Relaxed structures: Hf2Ta2Se7Te

In Hf2Ta2Se7Te, one Se atom in 14 (site 5 of 7) was replaced by Cl or Bi. All runs used one cell of 24 atoms, in which the atoms and the lattice relaxed.

Hf2Ta2Se7Te (Pm), relaxed in BEEF-vdW (VASP):
{"group": "Pm", "cell": {"a": 6.357, "b": 3.657, "c": 13.567, "beta": 90.02}, "sites": [["Hf", "1a", 0.9955, 0, 0.9933], ["Hf", "1b", 0.5025, 0.5, 0.9921], ["Se", "1a", 0.3343, 0, 0.62], ["Se", "1a", 0.6647, 0, 0.8734], ["Se", "1a", 0.6686, 0, 0.3849], ["Se", "1b", 0.1671, 0.5, 0.3854], ["Se", "1b", 0.1675, 0.5, 0.8751], ["Se", "1b", 0.8331, 0.5, 0.1136], ["Se", "1b", 0.8335, 0.5, 0.6203], ["Ta", "1a", 0.0012, 0, 0.5032], ["Ta", "1b", 0.5006, 0.5, 0.5021], ["Te", "1a", 0.3315, 0, 0.1364]]}

Hf2Ta2Se7Te (Pm), relaxed in HSE06+D3(BJ) (our DFT code):
{"group": "Pm", "cell": {"a": 6.193, "b": 3.573, "c": 12.136, "beta": 90.07}, "sites": [["Hf", "1a", 0.996, 0, 0.0074], ["Hf", "1b", 0.5029, 0.5, 0.0088], ["Se", "1a", 0.3345, 0, 0.3666], ["Se", "1a", 0.6654, 0, 0.1416], ["Se", "1a", 0.6697, 0, 0.6275], ["Se", "1b", 0.1657, 0.5, 0.626], ["Se", "1b", 0.1672, 0.5, 0.1399], ["Se", "1b", 0.8327, 0.5, 0.3656], ["Se", "1b", 0.8329, 0.5, 0.8728], ["Ta", "1a", 0.0007, 0, 0.4951], ["Ta", "1b", 0.5008, 0.5, 0.4976], ["Te", "1a", 0.3315, 0, 0.8511]]}

Cl substituting for Se (site 5 of 7) in Hf2Ta2Se7Te (Pm), 1 in 14, relaxed in r2SCAN+D3(BJ) (our DFT code):
24
Lattice="6.2737 -3.6262 0.0084 -6.2737 -3.6262 -0.0084 -0.0164 3.6262 -12.7176" pbc="T T T"
Cl -1.071 1.813 -11.318
Se -1.055 -1.813 -11.19
Te -4.217 0.006 -10.914
Te 2.056 -0.006 -10.905
Se -2.082 -3.628 -7.879
Se -5.238 -1.813 -7.867
Se 1.037 -1.813 -7.86
Se -2.082 0.002 -7.879
Ta -0.001 -3.622 -6.284
Ta -3.135 -1.813 -6.316
Ta 3.133 -1.813 -6.3
Ta -0.001 -0.004 -6.284
Se 2.094 -3.627 -4.728
Se -1.054 -1.813 -4.722
Se 5.22 -1.813 -4.715
Se 2.094 0.001 -4.728
Se 1.044 -5.439 -1.728
Se -2.096 -3.614 -1.705
Se 4.178 -3.638 -1.696
Se 1.031 -1.813 -1.677
Hf -0.002 -7.211 -0.125
Hf -0.002 -3.668 -0.125
Hf -3.166 -1.813 -0.132
Hf 3.152 -1.813 -0.097

Cl substituting for Se (site 5 of 7) in Hf2Ta2Se7Te (Pm), 1 in 14, relaxed in rVV10 (our DFT code):
24
Lattice="6.3541 -3.669 0.0064 -6.3541 -3.669 -0.0064 -0.0126 3.669 -12.7695" pbc="T T T"
Cl -1.082 1.834 -11.345
Se -1.067 -1.834 -11.206
Te -4.266 0.006 -10.928
Te 2.088 -0.006 -10.922
Se -2.105 -3.671 -7.941
Se -5.306 -1.834 -7.923
Se 1.05 -1.834 -7.919
Se -2.105 0.002 -7.941
Ta 0 -3.663 -6.307
Ta -3.172 -1.834 -6.346
Ta 3.174 -1.834 -6.329
Ta 0 -0.006 -6.307
Se 2.123 -3.67 -4.721
Se -1.068 -1.834 -4.712
Se 5.288 -1.834 -4.708
Se 2.123 0.001 -4.721
Se 1.057 -5.503 -1.762
Se -2.122 -3.657 -1.737
Se 4.232 -3.681 -1.73
Se 1.044 -1.834 -1.708
Hf 0 -7.293 -0.125
Hf 0 -3.714 -0.125
Hf -3.209 -1.834 -0.133
Hf 3.195 -1.834 -0.102

Cl substituting for Se (site 5 of 7) in Hf2Ta2Se7Te (Pm), 1 in 14, relaxed in BEEF-vdW (VASP):
24
Lattice="6.3202 -3.6477 0.0082 -6.3202 -3.6477 -0.0082 -0.0151 3.6477 -13.561" pbc="T T T"
Cl -1.081 1.824 -12.139
Se -1.066 -1.824 -12.004
Te -4.251 0.006 -11.709
Te 2.069 -0.006 -11.701
Se -2.098 -3.65 -8.338
Se -5.269 -1.824 -8.333
Se 1.053 -1.824 -8.325
Se -2.098 0.002 -8.338
Ta 0.002 -3.645 -6.722
Ta -3.157 -1.824 -6.745
Ta 3.159 -1.824 -6.729
Ta 0.002 -0.003 -6.722
Se 2.109 -3.649 -5.129
Se -1.058 -1.824 -5.128
Se 5.263 -1.824 -5.121
Se 2.109 0.001 -5.129
Se 1.051 -5.472 -1.746
Se 4.207 -3.661 -1.706
Se -2.113 -3.635 -1.714
Se 1.037 -1.824 -1.688
Hf 0.002 -7.248 -0.116
Hf 0.002 -3.695 -0.116
Hf -3.199 -1.824 -0.12
Hf 3.173 -1.824 -0.091

Cl substituting for Se (site 5 of 7) in Hf2Ta2Se7Te (Pm), 1 in 14, relaxed in HSE06+D3(BJ) (our DFT code):
24
Lattice="6.1515 -3.5557 0.0086 -6.1515 -3.5557 -0.0086 -0.0173 3.5557 -12.2097" pbc="T T T"
Cl -1.053 1.778 -10.773
Se -1.038 -1.778 -10.642
Te -4.137 0.007 -10.388
Te 2.015 -0.007 -10.379
Se -2.036 -3.558 -7.659
Se -2.036 0.002 -7.659
Se -5.141 -1.778 -7.639
Se 1.013 -1.778 -7.631
Ta -3.071 -1.778 -6.079
Ta 3.074 -1.778 -6.061
Ta -0.002 -3.551 -6.036
Ta -0.002 -0.005 -6.036
Se 2.055 -3.556 -4.467
Se -1.035 -1.778 -4.457
Se 2.055 0.001 -4.467
Se 5.117 -1.778 -4.449
Se 1.021 -5.334 -1.735
Se 4.097 -3.566 -1.709
Se -2.054 -3.545 -1.717
Se 1.009 -1.778 -1.692
Hf -0.005 -7.076 -0.109
Hf -0.005 -3.592 -0.109
Hf -3.101 -1.778 -0.119
Hf 3.088 -1.778 -0.083

Bi substituting for Se (site 5 of 7) in Hf2Ta2Se7Te (Pm), 1 in 14, relaxed in r2SCAN+D3(BJ) (our DFT code):
24
Lattice="6.2352 -3.6431 0.0224 -6.2352 -3.6431 -0.0224 -0.0444 3.6431 -12.9056" pbc="T T T"
Se -1.092 -1.822 -11.461
Te -4.208 -0.003 -11.154
Te 2.027 0.003 -11.131
Bi -1.074 1.822 -10.935
Se -2.091 -3.637 -7.956
Se -5.212 -1.822 -7.957
Se -2.091 -0.006 -7.956
Se 1.015 -1.822 -7.949
Ta -0.015 -3.644 -6.37
Ta -3.132 -1.822 -6.374
Ta 3.103 -1.822 -6.377
Ta -0.015 0.001 -6.37
Se 2.067 -3.639 -4.794
Se -1.052 -1.822 -4.798
Se 5.179 -1.822 -4.784
Se 2.067 -0.004 -4.794
Se 1.046 -5.465 -1.782
Se -2.098 -3.641 -1.79
Se 4.137 -3.645 -1.767
Se 1.038 -1.822 -1.749
Hf -0.025 -3.667 -0.206
Hf -3.125 -1.822 -0.23
Hf 3.133 -1.822 -0.166
Hf -0.025 0.024 -0.206

Bi substituting for Se (site 5 of 7) in Hf2Ta2Se7Te (Pm), 1 in 14, relaxed in rVV10 (our DFT code):
24
Lattice="6.3093 -3.6811 0.0222 -6.3093 -3.6811 -0.0222 -0.0442 3.6811 -12.9968" pbc="T T T"
Se -1.103 -1.841 -11.515
Te -4.26 -0.001 -11.211
Te 2.05 0.001 -11.188
Bi -1.09 1.841 -10.977
Se -2.114 -3.673 -8.034
Se -5.271 -1.841 -8.031
Se 1.028 -1.841 -8.028
Se -2.114 -0.008 -8.034
Ta -0.015 -3.681 -6.411
Ta -3.168 -1.841 -6.409
Ta 3.14 -1.841 -6.422
Ta -0.015 0 -6.411
Se 2.092 -3.676 -4.798
Se -1.063 -1.841 -4.8
Se 5.24 -1.841 -4.79
Se 2.092 -0.005 -4.798
Se 1.055 -5.522 -1.829
Se -2.123 -3.68 -1.834
Se 4.186 -3.683 -1.812
Se 1.05 -1.841 -1.789
Hf -0.025 -3.707 -0.217
Hf -3.163 -1.841 -0.241
Hf 3.172 -1.841 -0.171
Hf -0.025 0.026 -0.217

Bi substituting for Se (site 5 of 7) in Hf2Ta2Se7Te (Pm), 1 in 14, relaxed in BEEF-vdW (VASP):
24
Lattice="6.2697 -3.6564 0.026 -6.2697 -3.6564 -0.026 -0.049 3.6564 -13.7874" pbc="T T T"
Se -1.108 -1.828 -12.308
Te -4.242 -0.003 -11.995
Te 2.028 0.003 -11.969
Bi -1.091 1.828 -11.742
Se -2.101 -3.653 -8.437
Se -5.236 -1.828 -8.443
Se 1.029 -1.828 -8.426
Se -2.101 -0.004 -8.437
Ta -0.014 -3.658 -6.82
Ta -3.148 -1.828 -6.825
Ta 3.124 -1.828 -6.818
Ta -0.014 0.002 -6.82
Se 2.078 -3.654 -5.208
Se -1.057 -1.828 -5.217
Se 5.21 -1.828 -5.195
Se 2.078 -0.003 -5.208
Se 1.045 -5.485 -1.812
Se -2.112 -3.654 -1.817
Se 4.157 -3.659 -1.791
Se 1.04 -1.828 -1.773
Hf -0.027 -3.683 -0.209
Hf -3.149 -1.828 -0.232
Hf 3.147 -1.828 -0.163
Hf -0.027 0.026 -0.209

Bi substituting for Se (site 5 of 7) in Hf2Ta2Se7Te (Pm), 1 in 14, relaxed in HSE06+D3(BJ) (our DFT code):
24
Lattice="6.0938 -3.5622 0.0226 -6.0938 -3.5622 -0.0226 -0.0455 3.5622 -12.406" pbc="T T T"
Se -1.066 -1.781 -10.907
Te -4.116 -0.002 -10.622
Te 1.978 0.002 -10.599
Bi -1.048 1.781 -10.413
Se -2.043 -3.552 -7.743
Se -5.095 -1.781 -7.735
Se 0.986 -1.781 -7.738
Se -2.043 -0.01 -7.743
Ta -0.018 -3.562 -6.13
Ta -3.063 -1.781 -6.128
Ta 3.029 -1.781 -6.146
Ta -0.018 -0.001 -6.13
Se 2.019 -3.557 -4.531
Se -1.03 -1.781 -4.531
Se 5.057 -1.781 -4.525
Se 2.019 -0.005 -4.531
Se 1.02 -5.343 -1.804
Se -2.051 -3.561 -1.805
Se 4.043 -3.563 -1.782
Se 1.015 -1.781 -1.769
Hf -0.019 -3.588 -0.193
Hf -3.055 -1.781 -0.211
Hf -0.019 0.026 -0.193
Hf 3.064 -1.781 -0.149
